Relaxed structures: InGaBAs3

In InGaBAs3, every As atom was replaced by P or Sb. Each began in the structure of InGaBAs3, and the atoms and the lattice relaxed within its symmetry.

InGaBAs3 (Imm2), relaxed in LDA:
{"group": "Imm2", "cell": {"a": 3.795, "b": 3.797, "c": 16.965}, "sites": [["As", "2b", 0, 0.5, 0.2741], ["As", "2b", 0, 0.5, 0.5736], ["As", "2b", 0, 0.5, 0.9024], ["B", "2a", 0, 0, 0.3377], ["Ga", "2a", 0, 0, 0.9891], ["In", "2a", 0, 0, 0.6731]]}

InGaBP3 (Imm2), relaxed in LDA:
{"group": "Imm2", "cell": {"a": 3.635, "b": 3.637, "c": 16.353}, "sites": [["B", "2a", 0, 0, 0.338], ["Ga", "2a", 0, 0, 0.9884], ["In", "2a", 0, 0, 0.6735], ["P", "2b", 0, 0.5, 0.2757], ["P", "2b", 0, 0.5, 0.5729], ["P", "2b", 0, 0.5, 0.9015]]}

InGaBSb3 (Imm2), relaxed in r2SCAN:
{"group": "Imm2", "cell": {"a": 4.177, "b": 4.186, "c": 18.471}, "sites": [["B", "2a", 0, 0, 0.3375], ["Ga", "2a", 0, 0, 0.9899], ["In", "2a", 0, 0, 0.6725], ["Sb", "2b", 0, 0.5, 0.2714], ["Sb", "2b", 0, 0.5, 0.5746], ["Sb", "2b", 0, 0.5, 0.9041]]}

InGaBSb3 (Imm2), relaxed in LDA:
{"group": "Imm2", "cell": {"a": 4.109, "b": 4.124, "c": 18.196}, "sites": [["B", "2a", 0, 0, 0.3373], ["Ga", "2a", 0, 0, 0.9896], ["In", "2a", 0, 0, 0.6727], ["Sb", "2b", 0, 0.5, 0.2721], ["Sb", "2b", 0, 0.5, 0.5749], ["Sb", "2b", 0, 0.5, 0.9034]]}
